Pt5Cu6Zn (Immm)

The starting structure is a calculated one from the Alexandria database (agm006132052).

Structure relaxed by r2SCAN in our DFT code. Also run on that structure: the hybrid HSE06 (our DFT code). Relaxed separately: PBEsol (our DFT code) and the machine-learned potential PET-OMat-S.

Computing times, on virtual CPUs of a shared AMD EPYC server
Method | k-points | One run
r2SCAN (our DFT code) | 8×8×8 | 85 s on 2 CPUs
r2SCAN (GPAW) | 8×8×8 | not given
PBEsol (our DFT code) | 8×8×8 | 86 s on 1 CPU
r2SCAN+D3(BJ)+SOC (our DFT code) | 8×8×8 | 1.9 min on 6 CPUs
HSE06 (our DFT code) | 8×8×8 | 74 s on 16 CPUs
PET-OMat-S | n/a | under 1 s on 1 CPU
One run is the wall time to compute the 12-atom cell from scratch, at fixed geometry with those k-points, plus any analysis of its bands, orbitals and charges, which differs between methods.

HSE06 tends to make a metal's bands too wide and its moments too large, so a GGA is often nearer to measurement. The density of states is a broadened average over interpolated bands, and can be 20% or more from the value at the Fermi level itself.

Formation energy (eV/atom): r2SCAN gives −0.222, PBEsol gives −0.184, PET-OMat-S gives −0.197
Volume per atom (Å³): r2SCAN gives 13.31, PBEsol gives 13.11, PET-OMat-S gives 13.67
Bulk modulus (GPa): PBEsol gives 212, PET-OMat-S gives 176
Density of states within 0.4 eV of E_F (states/eV per atom): r2SCAN gives 0.57, HSE06 gives 0.31, PBEsol gives 0.65
Shear modulus (GPa): PBEsol gives 67, PET-OMat-S gives 55
Debye temperature from elasticity (K): PBEsol gives 299, PET-OMat-S gives 275

It has no band gap in r2SCAN, and the states at the Fermi level are mainly Pt d and Cu d. It has none in HSE06 either.

At 0 K, PBEsol finds no imaginary vibration at the zone centre.

The crystal is orthorhombic (Immm). Its primitive cell in fractional coordinates:
a, b, c = 3.834, 7.054, 7.054 Å; α, β, γ = 71.24°, 105.77°, 74.23°
Cu 0.7457 0.7543 0.2457
Cu 0.2543 0.2457 0.7543
Cu 0.7517 0.0807 0.5841
Cu 0.2483 0.9193 0.4159
Cu 0.2483 0.5841 0.0807
Cu 0.7517 0.4159 0.9193
Zn 0.5 0.5 0.5
Pt 0 0 0
Pt 0 0.6566 0.6566
Pt 0 0.3434 0.3434
Pt 0.5 0.8308 0.8308
Pt 0.5 0.1692 0.1692